Relaxed structures: Na2SnCSiO7

In Na2SnCSiO7, every Na atom was replaced by Li, K or Ag. Each began in the structure of Na2SnCSiO7, and the atoms and the lattice relaxed within its symmetry.

Li2SnCSiO7 (P21/m), unstable to distortion according to a learned potential, relaxed in PBEsol (VASP):
{"group": "P2_1/m", "cell": {"a": 5.09, "b": 6.527, "c": 8.536, "beta": 93.33}, "sites": [["C", "2e", 0.2609, 0.75, 0.0515], ["Li", "4f", 0.2192, 0.5088, 0.7755], ["O", "2e", 0.0282, 0.75, 0.1082], ["O", "2e", 0.184, 0.25, 0.6002], ["O", "2e", 0.3005, 0.75, 0.9072], ["O", "2e", 0.3961, 0.75, 0.5652], ["O", "2e", 0.4602, 0.75, 0.1603], ["O", "4f", 0.162, 0.0534, 0.3213], ["Si", "2e", 0.2784, 0.25, 0.4191], ["Sn", "2e", 0.206, 0.75, 0.3508]]}
